Relaxed structures: Cd5SeTe4

Films of Cd5SeTe4 with (010) faces were cut to different thicknesses. Each has the bulk's composition, and bare surfaces. Indices refer to the conventional cell of the ordered crystal (Cm). On the cubic axes of the simpler crystal in which Se and Te aren't told apart, (010) is of the type {110}. The in-plane lattice was held at the bulk's, and all atoms relaxed.

The (010) surface of Cd5SeTe4 (R3m), 4.6 Å film, relaxed in PBE:
20
Lattice="19.0374 -0.0114 0 -1.1171 7.9302 0 0 0 15.3143" pbc="T T F"
Te 12.519 0.313 6.222
Te 4.625 1.775 6.205
Te 8.005 5.011 6.205
Te 0.132 6.466 6.199
Se 15.86 3.375 6.499
Cd 15.016 1.01 7.315
Cd 7.114 2.558 7.277
Cd 10.498 5.787 7.269
Cd 2.616 7.253 7.279
Cd 18.256 4.059 7.359
Cd 18.814 0.094 7.956
Cd 11.057 1.822 8.045
Cd 3.174 3.288 8.035
Cd 14.458 4.976 8
Cd 6.555 6.524 8.037
Se 15.301 7.34 8.815
Te 8.563 1.046 9.109
Te 0.691 2.501 9.116
Te 11.96 4.278 9.092
Te 4.066 5.74 9.109

The (010) surface of Cd5SeTe4 (R3m), 6.9 Å film, relaxed in PBE:
30
Lattice="19.0374 -0.0114 0 -1.1171 7.9302 0 0 0 17.6287" pbc="T T F"
Te 12.444 0.438 6.292
Te 4.457 1.969 6.275
Te 7.85 5.18 6.276
Te -0.11 6.713 6.282
Se 15.71 3.484 6.525
Cd 7.106 2.567 6.956
Cd 18.206 4.104 6.998
Cd 10.499 5.779 6.95
Cd 2.544 7.301 6.96
Cd 15.073 0.993 7.089
Te 8.588 1.048 8.814
Cd 11.475 1.391 8.814
Te 0.665 2.569 8.814
Cd 3.546 2.925 8.814
Te 11.957 4.247 8.814
Cd 14.824 4.596 8.814
Te 4.035 5.782 8.814
Cd 6.924 6.132 8.814
Se 15.256 7.351 8.814
Cd -1.064 7.67 8.814
Cd 15.073 0.993 10.54
Cd 18.206 4.104 10.631
Cd 7.106 2.567 10.673
Cd 10.499 5.779 10.678
Cd 2.544 7.301 10.669
Se 15.71 3.484 11.104
Te 12.444 0.438 11.337
Te -0.11 6.713 11.347
Te 4.457 1.969 11.354
Te 7.85 5.18 11.353

The (010) surface of Cd5SeTe4 (R3m), 9.3 Å film, relaxed in PBE:
40
Lattice="19.0374 -0.0114 0 -1.1171 7.9302 0 0 0 19.943" pbc="T T F"
Te 12.476 0.423 6.23
Te 4.452 1.957 6.201
Te 7.891 5.162 6.197
Te -0.094 6.681 6.202
Se 15.707 3.477 6.574
Cd 7.044 2.623 7.049
Cd 18.175 4.152 7.144
Cd 10.479 5.826 7.065
Cd 2.5 7.344 7.058
Cd 15.015 1.025 7.27
Cd 11.343 1.507 8.581
Cd 3.438 3.025 8.613
Cd 6.838 6.238 8.588
Cd 17.892 7.752 8.597
Cd 14.757 4.69 8.73
Te 8.509 1.113 8.904
Te 0.605 2.614 8.946
Te 11.913 4.304 8.935
Te 3.997 5.834 8.892
Se 15.225 7.398 8.944
Te 12.471 0.339 11.008
Se 15.784 3.433 10.999
Te 7.95 5.078 11.039
Te 0.046 6.579 10.997
Te 4.556 1.869 11.051
Cd 15.316 0.725 11.213
Cd 18.451 3.787 11.346
Cd 2.879 6.99 11.33
Cd 7.396 2.273 11.355
Cd 10.784 5.472 11.362
Cd 14.457 4.99 12.673
Cd 18.733 0.187 12.799
Cd 11.038 1.861 12.878
Cd 3.058 3.379 12.885
Cd 6.486 6.588 12.894
Se 15.148 7.442 13.369
Te 8.45 1.197 13.746
Te 0.465 2.716 13.741
Te 11.917 4.388 13.713
Te 3.894 5.922 13.742
